Trigonal InZnAlF6 from first principles

This crystal was modelled from InNiAlF6 (P312) by replacing Ni by Zn.

Structure relaxed by r2SCAN in our DFT code. Relaxed separately: the hybrid HSE06 (our DFT code), PBEsol (our DFT code) and the machine-learned potential MACE-MPA-0.

Computing times, on virtual CPUs of a shared AMD EPYC server
Method | k-points | One run
r2SCAN (our DFT code) | 7×7×6 | 62 s on 1 CPU
PBEsol (our DFT code) | 7×7×6 | 26 s on 1 CPU
r2SCAN (our DFT code, second run) | 7×7×6 | 34 s on 1 CPU
CAM-B3LYP (our DFT code) | 3×3×3 | 49 s on 1 CPU
HSE06 (our DFT code) | 7×7×6 | 72 s on 4 CPUs
HSE06 (VASP) | 6×6×6 | not given
HSE06+BSE (VASP) | 6×6×5 | not given
MACE-MPA-0 | n/a | under 1 s on 1 CPU
One run is the wall time to compute the 9-atom cell from scratch, at fixed geometry with those k-points, plus any analysis of its bands, orbitals and charges, which differs between methods. HSE06 (VASP) takes its exact exchange from every second k-point along each axis. Semilocal runs correct the energies, forces and stresses of CAM-B3LYP (our DFT code) for a coarse k-mesh, and a single run's time leaves them out. The time of a method with +BSE in its name includes its semilocal bands and screening, but not the run whose gap it borrows.

The crystal is trigonal (P312). Its primitive cell in POSCAR format:
InZnAlF6
1.0
-2.584 -4.4755 0
5.1679 0 0
0 0 5.9755
F Al Zn In
6 1 1 1
Direct
0.3644 0.0588 0.8271
0.9412 0.3057 0.8271
0.6943 0.6356 0.8271
0.9412 0.6356 0.1729
0.6943 0.0588 0.1729
0.3644 0.3057 0.1729
0.6667 0.3333 0
0 0 0
0.3333 0.6667 0.5

Al has 6 F at 1.82 Å; Zn has 6 F at 2.03 Å; In has 6 F at 2.76 Å.

Property | r2SCAN | HSE06 | PBEsol | MACE-MPA-0
Band gap (eV) | 4.11 | 4.99 | 3.58 | n/a
Formation energy (eV/atom) | −2.955 | −2.864 | −2.696 | n/a
Volume per atom (Å³) | 15.36 | 15.88 | 15.30 | 16.36
Bulk modulus (GPa) | n/a | n/a | 43 | 37
Harmonic-mean electron mass (m_e) | 0.851 | 0.854 | 0.510 | n/a
Harmonic-mean hole mass (m_e) | 1.48 | 1.56 | 1.36 | n/a
Shear modulus (GPa) | n/a | n/a | 14 | 15

In r2SCAN the gap is indirect; the valence edge is mainly In s and F p. CAM-B3LYP typically makes a semiconductor's gap 2.5 eV too wide. The hybrid CAM-B3LYP in our DFT code disagrees on the band gap, giving 7.89 eV. Excitons were added by the Bethe-Salpeter equation (HSE06+BSE, in VASP), on r2SCAN bands moved rigidly to the gap of HSE06. In tests, such excitons' binding energies lay 10 to 90% above those of published calculations. The ions are held still. In a polar crystal their screening weakens the real binding, at times severalfold if it is well under 1 eV. The equation's k-mesh and limited bands can put its refractive index 5% off, or 10% near the absorption edge. HSE06's gap is often 1 to 3 eV too narrow in a wide-gap crystal, and about 1 eV in a thin film, which puts the excitons too low by as much, and an index up to 15% too high. In HSE06+BSE, the lowest direct exciton's binding energy is 1.30 eV, the lowest bright exciton's energy is 3.75 eV and the mean refractive index at 589 nm is 1.77. The binding energy counts from the smallest direct gap, and that exciton is bright.

At 0 K, r2SCAN finds no imaginary vibration at the zone centre.